Relaxed structures: K2O6BrCl

One point defect at a time was put into K2O6BrCl: K vacancy (site 1 of 2); Cl vacancy. The perfect cell has 70 atoms. Its lattice was held, and the atoms relaxed.

A neutral K vacancy (site 1 of 2) in K2O6BrCl (R3m), 70-atom cell, spin-polarized, relaxed in r2SCAN:
{"group": "R3", "cell": {"a": 15.514, "c": 16.766}, "sites": [["Br", "3a", 0, 0, 0.2539], ["Br", "9b", 0.0466, 0.81, 0.9241], ["Br", "9b", 0.1394, 0.4231, 0.2472], ["Cl", "3a", 0, 0, 0.7452], ["Cl", "9b", 0.0524, 0.7999, 0.4073], ["Cl", "9b", 0.1404, 0.4264, 0.7491], ["K", "3a", 0, 0, 0.0113], ["K", "9b", 0.0429, 0.8099, 0.177], ["K", "9b", 0.0495, 0.8193, 0.6602], ["K", "9b", 0.1454, 0.4343, 0.5083], ["K", "9b", 0.1494, 0.4342, 0.0154], ["O", "9b", 0.005, 0.402, 0.3822], ["O", "9b", 0.0086, 0.5138, 0.5522], ["O", "9b", 0.0239, 0.4073, 0.8895], ["O", "9b", 0.0294, 0.8982, 0.8836], ["O", "9b", 0.0342, 0.869, 0.3578], ["O", "9b", 0.0522, 0.2159, 0.0508], ["O", "9b", 0.0548, 0.6913, 0.0502], ["O", "9b", 0.0561, 0.2251, 0.5337], ["O", "9b", 0.079, 0.7071, 0.5495], ["O", "9b", 0.0974, 0.0186, 0.7122], ["O", "9b", 0.1069, 0.0227, 0.2133], ["O", "9b", 0.1509, 0.8138, 0.3819], ["O", "9b", 0.1961, 0.7603, 0.2013], ["O", "9b", 0.2113, 0.7619, 0.7135]]}

A neutral K vacancy (site 1 of 2) in K2O6BrCl (R3m), 70-atom cell, spin-polarized, relaxed in PBEsol:
{"group": "R3", "cell": {"a": 15.444, "c": 17.047}, "sites": [["Br", "3a", 0, 0, 0.7461], ["Br", "9b", 0.0496, 0.2446, 0.4185], ["Br", "9b", 0.1429, 0.7129, 0.7422], ["Cl", "3a", 0, 0, 0.2553], ["Cl", "9b", 0.0467, 0.2392, 0.9178], ["Cl", "9b", 0.134, 0.7189, 0.2593], ["K", "3a", 0, 0, 0.9926], ["K", "9b", 0.0445, 0.2329, 0.1607], ["K", "9b", 0.0491, 0.2327, 0.6551], ["K", "9b", 0.1434, 0.7097, 0.4916], ["K", "9b", 0.1522, 0.7149, 0.0085], ["O", "9b", 0.0028, 0.5173, 0.9515], ["O", "9b", 0.0182, 0.0981, 0.2879], ["O", "9b", 0.0228, 0.1081, 0.7859], ["O", "9b", 0.0249, 0.7214, 0.6166], ["O", "9b", 0.0377, 0.6237, 0.7831], ["O", "9b", 0.07, 0.3387, 0.9511], ["O", "9b", 0.0728, 0.3585, 0.4443], ["O", "9b", 0.0931, 0.879, 0.9525], ["O", "9b", 0.0931, 0.8613, 0.4628], ["O", "9b", 0.131, 0.1, 0.1156], ["O", "9b", 0.1592, 0.8197, 0.7801], ["O", "9b", 0.1624, 0.1294, 0.6407], ["O", "9b", 0.1661, 0.4419, 0.1302], ["O", "9b", 0.1703, 0.4493, 0.6157]]}

A neutral Cl vacancy in K2O6BrCl (R3m), 70-atom cell, spin-polarized, relaxed in r2SCAN:
69
Lattice="-8.4635 -2.9318 5.5888 1.6927 8.7955 5.5888 -6.7708 5.8637 -5.5888" pbc="T T T"
K -6.748 5.848 -5.528
O -11.081 4.204 -2.05
O -3.195 2.893 -2.035
O -6.012 4.544 -2.023
O -8.288 5.85 -2.007
O -6.015 7.166 -2.003
O -6.008 10.355 -1.959
Br -6.77 5.849 -1.329
K -5.069 2.911 0.081
K -10.171 5.85 0.089
K -5.09 8.761 0.163
O -12.837 4.703 0.746
O -2.691 6.998 0.742
O -7.849 7.62 0.719
O -2.685 1.227 0.802
O -7.752 1.698 0.766
O -9.826 2.904 0.752
O -7.746 4.097 0.77
O -2.729 4.601 0.793
O -4.787 5.834 0.797
O -9.914 8.838 0.824
O -7.826 10.018 0.764
O -4.747 11.696 0.759
Cl -8.447 2.9 1.336
Cl -8.507 8.815 1.342
Cl -3.361 11.71 1.331
Cl -3.369 0.015 1.352
Cl -3.396 5.823 1.351
Cl -13.546 5.873 1.364
K -6.824 -0.16 2.803
K -1.528 8.76 2.776
K -11.847 2.912 2.88
K -1.692 2.921 2.948
K -6.807 5.886 2.919
K -6.756 11.718 2.902
K -11.818 8.737 3.06
O -9.449 4.505 3.523
O -1.472 5.864 3.532
O -9.417 7.132 3.53
O -4.221 7.522 3.498
O -6.534 8.767 3.468
O -9.391 1.282 3.56
O -4.38 1.673 3.611
O -11.696 5.847 3.643
O -4.309 10.139 3.574
O -9.347 10.375 3.619
O -6.646 3.015 3.676
O -4.365 4.303 3.692
Br -10.143 -0.038 4.234
Br -10.15 5.824 4.249
Br 0.03 5.848 4.246
Br -5.039 8.785 4.196
Br -10.136 11.694 4.248
Br -5.124 2.97 4.332
K -8.552 2.894 5.702
K -3.321 5.951 5.68
K -8.377 8.697 5.67
O -8.001 5.766 6.124
O -6.058 6.908 6.12
O -11.12 7.589 6.338
O -0.972 7.626 6.349
O -11.149 9.986 6.346
O -8.158 0.012 6.375
O -6.094 1.239 6.43
O -6.681 5.743 6.379
O -3.061 8.806 6.365
O -7.628 4.18 9.119
O -4.866 5.785 9.125
O -7.689 7.454 9.127

A neutral Cl vacancy in K2O6BrCl (R3m), 70-atom cell, spin-polarized, relaxed in PBEsol:
69
Lattice="-8.4252 -2.9186 5.6824 1.685 8.7557 5.6824 -6.7402 5.8372 -5.6824" pbc="T T T"
K -6.713 5.814 -5.646
O -11.035 4.21 -2.053
O -3.209 2.849 -2.029
O -5.953 4.52 -2.033
O -8.261 5.805 -2.029
O -5.991 7.159 -2.014
O -5.955 10.292 -1.968
Br -6.737 5.824 -1.344
K -5.057 2.89 0.045
K -10.127 5.828 0.034
K -5.057 8.72 0.121
O -7.84 7.571 0.732
O -2.666 1.221 0.824
O -7.742 1.658 0.79
O -9.806 2.911 0.783
O -7.691 4.072 0.789
O -2.718 4.571 0.818
O -12.771 4.681 0.774
O -4.771 5.838 0.816
O -2.646 6.981 0.768
O -9.899 8.828 0.848
O -7.78 9.983 0.786
O -4.732 11.645 0.784
Cl -3.359 0.004 1.376
Cl -8.416 2.881 1.361
Cl -3.373 5.808 1.376
Cl -13.48 5.861 1.389
Cl -8.482 8.781 1.362
Cl -3.339 11.653 1.362
K -6.826 -0.204 2.806
K -1.48 8.715 2.795
K -11.79 2.907 2.902
K -6.782 5.843 2.9
K -6.726 11.664 2.914
K -1.674 2.904 2.955
K -11.759 8.694 3.088
O -6.527 8.67 3.533
O -9.371 1.291 3.643
O -9.382 4.476 3.603
O -1.472 5.822 3.613
O -9.366 7.12 3.608
O -4.149 7.507 3.564
O -4.304 1.662 3.673
O -6.62 2.957 3.735
O -11.651 5.814 3.722
O -4.345 10.138 3.652
O -9.283 10.324 3.699
O -4.359 4.31 3.758
Br -10.111 -0.038 4.335
Br -10.095 5.8 4.33
Br 0.036 5.811 4.336
Br -5.025 8.743 4.266
Br -10.084 11.642 4.34
Br -5.088 2.946 4.394
K -8.514 2.879 5.729
K -3.302 5.934 5.702
K -8.342 8.662 5.708
O -7.998 5.778 6.231
O -6.038 6.908 6.219
O -6.658 5.721 6.36
O -8.131 0.03 6.493
O -6.051 1.258 6.546
O -11.058 7.536 6.463
O -0.971 7.565 6.465
O -3.067 8.761 6.483
O -11.078 9.948 6.474
O -7.583 4.173 9.313
O -4.859 5.748 9.323
O -7.641 7.407 9.339
